Relaxed structures: TiPdIn

Films of TiPdIn with (10-10) faces were cut to different thicknesses. Each has the bulk's composition, and bare surfaces. The in-plane lattice was held at the bulk's, and all atoms relaxed.

TiPdIn (P63/mmc), relaxed in r2SCAN+D3(BJ):
{"group": "P6_3/mmc", "cell": {"a": 4.617, "c": 5.5}, "sites": [["In", "2d", "1/3", "2/3", 0.75], ["Pd", "2c", "1/3", "2/3", 0.25], ["Ti", "2a", 0, 0, 0]]}

The (10-10) surface of TiPdIn (P63/mmc), 4.0 Å film, relaxed in r2SCAN:
6
Lattice="4.6421 0 0 0 5.5428 0 0 0 15.6635" pbc="T T F"
In 0 4.157 6.418
Pd 0 1.386 6.537
Ti 2.321 0 7.832
Ti 2.321 2.771 7.832
Pd 0 4.157 9.127
In 0 1.386 9.246

The (10-10) surface of TiPdIn (P63/mmc), 4.0 Å film, relaxed in PBEsol:
6
Lattice="4.6133 0 0 0 5.4819 0 0 0 15.6635" pbc="T T F"
In 0 4.111 6.376
Pd 0 1.37 6.595
Ti 2.307 0 7.832
Ti 2.307 2.741 7.832
Pd 0 4.111 9.068
In 0 1.37 9.288

The (10-10) surface of TiPdIn (P63/mmc), 4.0 Å film, relaxed in r2SCAN+D3(BJ):
6
Lattice="4.6171 0 0 0 5.5002 0 0 0 15.6635" pbc="T T F"
In 0 4.125 6.4
Pd 0 1.375 6.545
Ti 2.309 0 7.832
Ti 2.309 2.75 7.832
Pd 0 4.125 9.118
In 0 1.375 9.264

The (10-10) surface of TiPdIn (P63/mmc), 8.0 Å film, relaxed in r2SCAN:
12
Lattice="4.6421 0 0 0 5.5428 0 0 0 19.6588" pbc="T T F"
In 0 4.157 6.37
Pd 0 1.386 6.592
Ti 2.321 2.833 7.698
Ti 2.321 5.481 7.698
In 0 1.386 9.198
Pd 0 4.157 9.193
Pd 2.321 1.386 10.466
In 2.321 4.157 10.461
Ti 0 0.062 11.96
Ti 0 2.709 11.96
Pd 2.321 4.157 13.067
In 2.321 1.386 13.289

The (10-10) surface of TiPdIn (P63/mmc), 8.0 Å film, relaxed in PBEsol:
12
Lattice="4.6133 0 0 0 5.4819 0 0 0 19.6588" pbc="T T F"
In 0 4.111 6.332
Pd 0 1.37 6.653
Ti 2.307 2.783 7.719
Ti 2.307 5.44 7.719
Pd 0 4.111 9.131
In 0 1.37 9.242
In 2.307 4.111 10.416
Pd 2.307 1.37 10.527
Ti 0 0.042 11.939
Ti 0 2.699 11.939
Pd 2.307 4.111 13.005
In 2.307 1.37 13.327

The (10-10) surface of TiPdIn (P63/mmc), 8.0 Å film, relaxed in r2SCAN+D3(BJ):
12
Lattice="4.6171 0 0 0 5.5002 0 0 0 19.6588" pbc="T T F"
In 0 4.125 6.347
Pd 0 1.375 6.603
Ti 2.309 2.805 7.704
Ti 2.309 5.445 7.704
In 0 1.375 9.207
Pd 0 4.125 9.171
Pd 2.309 1.375 10.488
In 2.309 4.125 10.452
Ti 0 0.055 11.955
Ti 0 2.695 11.955
Pd 2.309 4.125 13.056
In 2.309 1.375 13.312

The (10-10) surface of TiPdIn (P63/mmc), 12.0 Å film, relaxed in r2SCAN:
18
Lattice="4.6421 0 0 0 5.5428 0 0 0 23.6541" pbc="T T F"
In 0 4.157 6.334
Pd 0 1.386 6.573
Ti 2.321 2.842 7.7
Ti 2.321 5.472 7.7
In 0 1.386 9.162
Pd 0 4.157 9.155
Pd 2.321 1.386 10.488
In 2.321 4.157 10.473
Ti 0 0 11.827
Ti 0 2.771 11.827
In 2.321 1.386 13.181
Pd 2.321 4.157 13.166
Pd 0 1.386 14.5
In 0 4.157 14.492
Ti 2.321 0.071 15.954
Ti 2.321 2.7 15.954
Pd 0 4.157 17.081
In 0 1.386 17.321

The (10-10) surface of TiPdIn (P63/mmc), 12.0 Å film, relaxed in PBEsol:
18
Lattice="4.6133 0 0 0 5.4819 0 0 0 23.6541" pbc="T T F"
In 0 4.111 6.331
Pd 0 1.37 6.622
Ti 2.307 2.79 7.736
Ti 2.307 5.433 7.736
Pd 0 4.111 9.138
In 0 1.37 9.199
Pd 2.307 1.37 10.523
In 2.307 4.111 10.46
Ti 0 0 11.827
Ti 0 2.741 11.827
Pd 2.307 4.111 13.131
In 2.307 1.37 13.194
Pd 0 1.37 14.516
In 0 4.111 14.455
Ti 2.307 0.049 15.918
Ti 2.307 2.692 15.918
Pd 0 4.111 17.032
In 0 1.37 17.323

The (10-10) surface of TiPdIn (P63/mmc), 12.0 Å film, relaxed in r2SCAN+D3(BJ):
18
Lattice="4.6171 0 0 0 5.5002 0 0 0 23.6541" pbc="T T F"
In 0 4.125 6.327
Pd 0 1.375 6.588
Ti 2.309 2.813 7.714
Ti 2.309 5.437 7.714
In 0 1.375 9.175
Pd 0 4.125 9.15
Pd 2.309 1.375 10.504
In 2.309 4.125 10.47
Ti 0 0 11.827
Ti 0 2.75 11.827
Pd 2.309 4.125 13.15
In 2.309 1.375 13.184
Pd 0 1.375 14.504
In 0 4.125 14.479
Ti 2.309 0.063 15.94
Ti 2.309 2.687 15.94
Pd 0 4.125 17.066
In 0 1.375 17.327

The (10-10) surface of TiPdIn (P63/mmc), 16.0 Å film, relaxed in r2SCAN:
24
Lattice="4.6421 0 0 0 5.5428 0 0 0 27.6493" pbc="T T F"
In 0 4.157 6.324
Pd 0 1.386 6.564
Ti 2.321 2.836 7.688
Ti 2.321 5.478 7.688
Pd 0 4.157 9.146
In 0 1.386 9.155
Pd 2.321 1.386 10.467
In 2.321 4.157 10.453
Ti 0 2.788 11.828
Ti 0 5.526 11.828
In 2.321 1.386 13.144
Pd 2.321 4.157 13.146
Pd 0 1.386 14.503
In 0 4.157 14.505
Ti 2.321 0.017 15.822
Ti 2.321 2.755 15.822
In 0 1.386 17.196
Pd 0 4.157 17.183
Pd 2.321 1.386 18.503
In 2.321 4.157 18.494
Ti 0 0.065 19.961
Ti 0 2.706 19.961
Pd 2.321 4.157 21.085
In 2.321 1.386 21.325

The (10-10) surface of TiPdIn (P63/mmc), 16.0 Å film, relaxed in PBEsol:
24
Lattice="4.6133 0 0 0 5.4819 0 0 0 27.6493" pbc="T T F"
In 0 4.111 6.344
Pd 0 1.37 6.622
Ti 2.307 2.786 7.739
Ti 2.307 5.436 7.739
In 0 1.37 9.199
Pd 0 4.111 9.152
Pd 2.307 1.37 10.503
In 2.307 4.111 10.465
Ti 0 2.757 11.839
Ti 0 5.466 11.839
Pd 2.307 4.111 13.141
In 2.307 1.37 13.159
Pd 0 1.37 14.509
In 0 4.111 14.491
Ti 2.307 0.016 15.81
Ti 2.307 2.725 15.81
Pd 0 4.111 17.147
In 0 1.37 17.184
Pd 2.307 1.37 18.498
In 2.307 4.111 18.45
Ti 0 0.045 19.91
Ti 0 2.695 19.91
Pd 2.307 4.111 21.028
In 2.307 1.37 21.305

The (10-10) surface of TiPdIn (P63/mmc), 16.0 Å film, relaxed in r2SCAN+D3(BJ):
24
Lattice="4.6171 0 0 0 5.5002 0 0 0 27.6493" pbc="T T F"
In 0 4.125 6.331
Pd 0 1.375 6.588
Ti 2.309 2.808 7.713
Ti 2.309 5.442 7.713
In 0 1.375 9.176
Pd 0 4.125 9.154
Pd 2.309 1.375 10.488
In 2.309 4.125 10.464
Ti 0 2.765 11.836
Ti 0 5.485 11.836
Pd 2.309 4.125 13.145
In 2.309 1.375 13.151
Pd 0 1.375 14.505
In 0 4.125 14.498
Ti 2.309 0.015 15.813
Ti 2.309 2.735 15.813
In 0 1.375 17.185
Pd 0 4.125 17.161
Pd 2.309 1.375 18.496
In 2.309 4.125 18.473
Ti 0 0.058 19.936
Ti 0 2.692 19.936
Pd 2.309 4.125 21.061
In 2.309 1.375 21.319
